Relaxed structures: Mn3N2

In Mn3N2, one Mn atom in 24 (5-fold site) was replaced by Fe, Cu or Zn. All runs used one cell of 40 atoms, in which the atoms and the lattice relaxed.

Fe substituting for Mn (5-fold site) in Mn3N2 (P4/mmm), 1 in 24, spin-polarized, relaxed in r2SCAN:
{"group": "I4mm", "cell": {"a": 5.914, "c": 24.103}, "sites": [["Fe", "2a", 0, 0, 0.6646], ["Mn", "2a", 0, 0, 0.1671], ["Mn", "2a", 0, 0, 0.3328], ["Mn", "2a", 0, 0, 0.5003], ["Mn", "2a", 0, 0, 0.833], ["Mn", "2a", 0, 0, 0.9999], ["Mn", "4b", 0, 0.5, 0.0001], ["Mn", "4b", 0, 0.5, 0.1669], ["Mn", "4b", 0, 0.5, 0.3333], ["Mn", "8c", 0.2487, 0.2487, 0.7498], ["Mn", "8c", 0.2494, 0.2494, 0.0835], ["Mn", "8c", 0.25, 0.25, 0.4169], ["N", "2a", 0, 0, 0.0801], ["N", "2a", 0, 0, 0.4201], ["N", "2a", 0, 0, 0.5811], ["N", "2a", 0, 0, 0.9198], ["N", "4b", 0, 0.5, 0.0803], ["N", "4b", 0, 0.5, 0.4198], ["N", "8c", 0.2457, 0.2457, 0.1699], ["N", "8c", 0.2494, 0.2494, 0.8301]]}

Fe substituting for Mn (5-fold site) in Mn3N2 (P4/mmm), 1 in 24, spin-polarized, relaxed in PBEsol:
{"group": "I4mm", "cell": {"a": 5.628, "c": 23.13}, "sites": [["Fe", "2a", 0, 0, 0.6714], ["Mn", "2a", 0, 0, 0], ["Mn", "2a", 0, 0, 0.1709], ["Mn", "2a", 0, 0, 0.328], ["Mn", "2a", 0, 0, 0.5001], ["Mn", "2a", 0, 0, 0.8284], ["Mn", "4b", 0, 0.5, 0], ["Mn", "4b", 0, 0.5, 0.1708], ["Mn", "4b", 0, 0.5, 0.3293], ["Mn", "8c", 0.2482, 0.2482, 0.2498], ["Mn", "8c", 0.2495, 0.2495, 0.579], ["Mn", "8c", 0.2499, 0.2499, 0.4211], ["N", "2a", 0, 0, 0.0817], ["N", "2a", 0, 0, 0.4183], ["N", "2a", 0, 0, 0.582], ["N", "2a", 0, 0, 0.9183], ["N", "4b", 0, 0.5, 0.0816], ["N", "4b", 0, 0.5, 0.4184], ["N", "8c", 0.2493, 0.2493, 0.1686], ["N", "8c", 0.25, 0.25, 0.8316]]}

Zn substituting for Mn (5-fold site) in Mn3N2 (P4/mmm), 1 in 24, spin-polarized, relaxed in r2SCAN:
{"group": "I4mm", "cell": {"a": 5.927, "c": 24.126}, "sites": [["Mn", "2a", 0, 0, 0.1671], ["Mn", "2a", 0, 0, 0.3335], ["Mn", "2a", 0, 0, 0.5006], ["Mn", "2a", 0, 0, 0.8332], ["Mn", "2a", 0, 0, 0.9998], ["Mn", "4b", 0, 0.5, 0.1659], ["Mn", "4b", 0, 0.5, 0.333], ["Mn", "4b", 0, 0.5, 0.4997], ["Mn", "8c", 0.2493, 0.2493, 0.2498], ["Mn", "8c", 0.2498, 0.2498, 0.5826], ["Mn", "8c", 0.2498, 0.2498, 0.9168], ["N", "2a", 0, 0, 0.0799], ["N", "2a", 0, 0, 0.4201], ["N", "2a", 0, 0, 0.581], ["N", "2a", 0, 0, 0.92], ["N", "4b", 0, 0.5, 0.0797], ["N", "4b", 0, 0.5, 0.4195], ["N", "8c", 0.2402, 0.2402, 0.1695], ["N", "8c", 0.2483, 0.2483, 0.83], ["Zn", "2a", 0, 0, 0.6746]]}
